Relaxed structures: Hf2NbTi5Si8

In Hf2NbTi5Si8, one Hf atom in 4 (site 1 of 2) was replaced by Na or Y. All runs used one cell of 32 atoms, in which the atoms and the lattice relaxed.

Hf2NbTi5Si8 (Pmm2), relaxed in r2SCAN+rVV10:
{"group": "Pmm2", "cell": {"a": 3.632, "b": 7.456, "c": 9.141}, "sites": [["Hf", "1b", 0, 0.5, 0.4502], ["Hf", "1c", 0.5, 0, 0.2493], ["Nb", "1c", 0.5, 0, 0.7511], ["Si", "2g", 0, 0.2559, 0.7196], ["Si", "2g", 0, 0.26, 0.1889], ["Si", "2h", 0.5, 0.2411, 0.5061], ["Si", "2h", 0.5, 0.2488, 0.9795], ["Ti", "1a", 0, 0, 0.5067], ["Ti", "1a", 0, 0, 0.9873], ["Ti", "1b", 0, 0.5, 0.9521], ["Ti", "1d", 0.5, 0.5, 0.1924], ["Ti", "1d", 0.5, 0.5, 0.7166]]}

Na substituting for Hf (site 1 of 2) in Hf2NbTi5Si8 (Pmm2), 1 in 4, relaxed in r2SCAN:
32
Lattice="0 -7.2535 0 0 0 -7.6047 9.1037 3.6268 0" pbc="T T T"
Si 4.671 -1.8 -5.792
Si 4.671 1.8 -5.792
Si 1.643 -3.627 -5.664
Si 6.548 -3.627 -5.666
Si 8.901 -1.823 -5.727
Si 6.545 0 -5.663
Si 8.901 1.823 -5.727
Si 1.718 0 -5.619
Ti 1.691 -5.437 -3.802
Na 4.024 -3.627 -3.802
Ti 8.641 -3.627 -3.802
Ti 1.691 -1.817 -3.802
Ti 6.53 -1.78 -3.802
Hf 4.134 0 -3.802
Ti 8.679 0 -3.802
Ti 6.53 1.78 -3.802
Si 1.718 0 -1.985
Si 1.643 -3.627 -1.941
Si 6.548 -3.627 -1.938
Si 8.901 -1.823 -1.878
Si 6.545 0 -1.941
Si 8.901 1.823 -1.878
Si 4.671 -1.8 -1.813
Si 4.671 1.8 -1.813
Hf 2.291 -5.438 0
Ti 4.665 -3.627 0
Ti 8.998 -3.627 0
Hf 2.291 -1.815 0
Nb 6.849 -1.799 0
Ti 4.663 0 0
Ti 8.961 0 0
Nb 6.849 1.799 0

Na substituting for Hf (site 1 of 2) in Hf2NbTi5Si8 (Pmm2), 1 in 4, relaxed in PBEsol:
32
Lattice="0 -7.2486 0 0 0 -7.5676 8.9374 3.6243 0" pbc="T T T"
Si 4.529 -1.8 -5.759
Si 4.529 1.8 -5.759
Si 8.714 -1.82 -5.686
Si 8.714 1.82 -5.686
Si 1.669 -3.624 -5.638
Si 6.472 -3.624 -5.646
Si 1.73 0 -5.593
Si 6.451 0 -5.638
Ti 1.683 -5.431 -3.784
Na 3.981 -3.624 -3.784
Ti 8.482 -3.624 -3.784
Ti 1.683 -1.818 -3.784
Ti 6.391 -1.781 -3.784
Hf 4.049 0 -3.784
Ti 8.53 0 -3.784
Ti 6.391 1.781 -3.784
Si 1.73 0 -1.974
Si 1.669 -3.624 -1.93
Si 6.472 -3.624 -1.922
Si 8.714 -1.82 -1.882
Si 6.451 0 -1.93
Si 8.714 1.82 -1.882
Si 4.529 -1.8 -1.809
Si 4.529 1.8 -1.809
Hf 2.247 -5.435 0
Ti 4.564 -3.624 0
Ti 8.839 -3.624 0
Hf 2.247 -1.814 0
Nb 6.71 -1.795 0
Ti 4.561 0 0
Ti 8.808 0 0
Nb 6.71 1.795 0

Na substituting for Hf (site 1 of 2) in Hf2NbTi5Si8 (Pmm2), 1 in 4, relaxed in r2SCAN+rVV10:
32
Lattice="0 -7.2522 0 0 0 -7.5918 9.0445 3.6261 0" pbc="T T T"
Si 4.623 -1.801 -5.779
Si 4.623 1.801 -5.779
Si 1.651 -3.626 -5.656
Si 6.512 -3.626 -5.657
Si 8.839 -1.822 -5.713
Si 6.507 0 -5.654
Si 8.839 1.822 -5.713
Si 1.717 0 -5.609
Ti 1.693 -5.434 -3.796
Na 4.009 -3.626 -3.796
Ti 8.587 -3.626 -3.796
Ti 1.693 -1.818 -3.796
Ti 6.485 -1.781 -3.796
Hf 4.106 0 -3.796
Ti 8.627 0 -3.796
Ti 6.485 1.781 -3.796
Si 1.717 0 -1.982
Si 1.651 -3.626 -1.936
Si 6.512 -3.626 -1.935
Si 8.839 -1.822 -1.878
Si 6.507 0 -1.938
Si 8.839 1.822 -1.878
Si 4.623 -1.801 -1.813
Si 4.623 1.801 -1.813
Hf 2.273 -5.439 0
Ti 4.624 -3.626 0
Ti 8.939 -3.626 0
Hf 2.273 -1.814 0
Nb 6.8 -1.8 0
Ti 4.625 0 0
Ti 8.904 0 0
Nb 6.8 1.8 0

Y substituting for Hf (site 1 of 2) in Hf2NbTi5Si8 (Pmm2), 1 in 4, relaxed in r2SCAN:
32
Lattice="0 -7.2784 0 0 0 -7.5299 9.2696 3.6392 0" pbc="T T T"
Si 4.793 -1.784 -5.748
Si 9.059 -1.83 -5.673
Si 4.793 1.784 -5.748
Si 9.059 1.83 -5.673
Si 1.618 -3.639 -5.589
Si 6.688 -3.639 -5.609
Si 1.744 0 -5.586
Si 6.66 0 -5.601
Ti 1.67 -5.49 -3.765
Y 4.077 -3.639 -3.765
Ti 8.813 -3.639 -3.765
Ti 1.67 -1.789 -3.765
Ti 6.672 -1.803 -3.765
Hf 4.164 0 -3.765
Ti 8.792 0 -3.765
Ti 6.672 1.803 -3.765
Si 1.618 -3.639 -1.941
Si 6.688 -3.639 -1.921
Si 9.059 -1.83 -1.857
Si 1.744 0 -1.944
Si 6.66 0 -1.929
Si 9.059 1.83 -1.857
Si 4.793 -1.784 -1.782
Si 4.793 1.784 -1.782
Hf 2.346 -5.442 0
Ti 4.768 -3.639 0
Ti 9.172 -3.639 0
Hf 2.346 -1.836 0
Nb 6.997 -1.808 0
Ti 4.751 0 0
Ti 9.126 0 0
Nb 6.997 1.808 0

Y substituting for Hf (site 1 of 2) in Hf2NbTi5Si8 (Pmm2), 1 in 4, relaxed in PBEsol:
32
Lattice="0 -7.2669 0 0 0 -7.4863 9.1246 3.6335 0" pbc="T T T"
Si 4.678 -1.782 -5.711
Si 4.678 1.782 -5.711
Si 1.626 -3.633 -5.557
Si 6.609 -3.633 -5.581
Si 8.89 -1.826 -5.628
Si 1.768 0 -5.559
Si 6.585 0 -5.575
Si 8.89 1.826 -5.628
Ti 1.658 -5.483 -3.743
Y 4.014 -3.633 -3.743
Ti 8.671 -3.633 -3.743
Ti 1.658 -1.784 -3.743
Ti 6.548 -1.8 -3.743
Hf 4.087 0 -3.743
Ti 8.656 0 -3.743
Ti 6.548 1.8 -3.743
Si 1.626 -3.633 -1.93
Si 6.609 -3.633 -1.905
Si 8.89 -1.826 -1.859
Si 1.768 0 -1.928
Si 6.585 0 -1.912
Si 8.89 1.826 -1.859
Si 4.678 -1.782 -1.775
Si 4.678 1.782 -1.775
Hf 2.318 -5.429 0
Ti 4.683 -3.633 0
Ti 9.048 -3.633 0
Hf 2.318 -1.838 0
Nb 6.884 -1.805 0
Ti 4.663 0 0
Ti 8.993 0 0
Nb 6.884 1.805 0

Y substituting for Hf (site 1 of 2) in Hf2NbTi5Si8 (Pmm2), 1 in 4, relaxed in r2SCAN+rVV10:
32
Lattice="0 -7.273 0 0 0 -7.5182 9.2214 3.6365 0" pbc="T T T"
Si 4.758 -1.783 -5.738
Si 9.007 -1.828 -5.661
Si 4.758 1.783 -5.738
Si 9.007 1.828 -5.661
Si 1.618 -3.637 -5.581
Si 6.66 -3.637 -5.601
Si 1.746 0 -5.578
Si 6.629 0 -5.593
Ti 1.668 -5.486 -3.759
Y 4.058 -3.637 -3.759
Ti 8.768 -3.637 -3.759
Ti 1.668 -1.787 -3.759
Ti 6.636 -1.802 -3.759
Hf 4.141 0 -3.759
Ti 8.748 0 -3.759
Ti 6.636 1.802 -3.759
Si 1.618 -3.637 -1.937
Si 6.66 -3.637 -1.917
Si 9.007 -1.828 -1.857
Si 1.746 0 -1.94
Si 6.629 0 -1.925
Si 9.007 1.828 -1.857
Si 4.758 -1.783 -1.78
Si 4.758 1.783 -1.78
Hf 2.334 -5.437 0
Ti 4.738 -3.637 0
Ti 9.126 -3.637 0
Hf 2.334 -1.836 0
Nb 6.959 -1.806 0
Ti 4.72 0 0
Ti 9.079 0 0
Nb 6.959 1.806 0
